Crystal record: SrTiPd2Al (I-4m2)

SrTiPd2Al was built from SrScPd2Al (I-4m2) by replacing Sc by Ti.

Method
Structure relaxed by r2SCAN in our DFT code. Relaxed separately: the hybrid HSE06 (our DFT code).

Computing times, on virtual CPUs of a shared AMD EPYC server
Method | k-points | One run
r2SCAN (our DFT code) | 9×9×9 | 56 s on 1 CPU
MS1 (VASP) | 9×9×9 | not given
LAK (VASP) | 9×9×9 | not given
HSE06 (our DFT code) | 7×7×7 | 89 s on 4 CPUs
PBEsol+DMFT (w2dynamics) | 10×10×10 | not given
One run is the wall time to compute the 5-atom cell from scratch, at fixed geometry with those k-points, plus any analysis of its bands, orbitals and charges, which differs between methods. DMFT's k-points and times are for primitive cells, which can have fewer atoms, and one run covers its bands and all the iterations of its loop.

The plasma energy is the unscreened one, from the bands' slopes on the Fermi surface, which was sampled on a fine grid of its own, and not on the k-mesh. It is not the plasmon's energy, which is shifted by transitions between bands. Among metals that have been measured, Drude fits to optical data mostly come within 10% of such values for simple and noble metals. They are up to about 40% lower for transition metals and their compounds, and lower still for strongly correlated ones. The mean over directions is a root mean square, and can be far from the value in any one direction: here the values in the basal plane and along c differ by a factor of up to 1.7. The resistivity is only the part that phonons cause in a perfect, ordered crystal, by the Boltzmann equation with harmonic phonons and no thermal expansion. In tests, half of 74 compounds measured 1.1 to 2 times r2SCAN's value, or 1.2 to 2.1 times PBEsol's, in part from their defects. A quarter measured more, carbides often several times as much, and a few about a third less than was computed. With a mean free path under about 3 nm a real metal's resistivity begins to saturate. That is left out, and may be why PBEsol puts titanium's and vanadium's about 25% high. Vanadium's is 60% high in r2SCAN, which makes its coupling too strong. The mean over directions is the inverse of the mean conductivity, and is near a polycrystal's value. HSE06 tends to make a metal's bands too wide and its moments too large, so a GGA is often nearer to measurement.

Structure
The crystal is tetragonal (I-4m2). Its primitive cell in fractional coordinates:
a, b, c = 4.193, 4.193, 6.541 Å; α, β, γ = 108.69°, 71.31°, 90°
Al 0.75 0.75 0.5
Ti 0.25 0.25 0.5
Sr 0 0 0
Pd 0.3798 0.6202 0.2404
Pd 0.6202 0.3798 0.7596

Stability
At 0 K, r2SCAN finds no imaginary vibration in a supercell of 135 atoms, though HSE06 finds it unstable against strain.

Properties
Formation energy (eV/atom): r2SCAN gives −0.570, HSE06 gives −0.591
Volume per atom (Å³): r2SCAN gives 20.50, HSE06 gives 20.54
Resistivity from phonons at 300 K (mean over directions), in μΩ cm: r2SCAN gives 113.5
Drude plasma energy (mean over directions), in eV: r2SCAN gives 2.97

It has no band gap in r2SCAN. It has none in HSE06 either. Dynamical mean-field theory (PBEsol+DMFT in w2dynamics; U = 5.1 eV and J = 0.7 eV on Pd d; U = 3.7 eV and J = 0.57 eV on Ti d) describes the paramagnet at 600 K. Such results depend on U and J. The paramagnet is a Fermi liquid. It has a mass enhancement of 1.3 and no large unscreened d moment.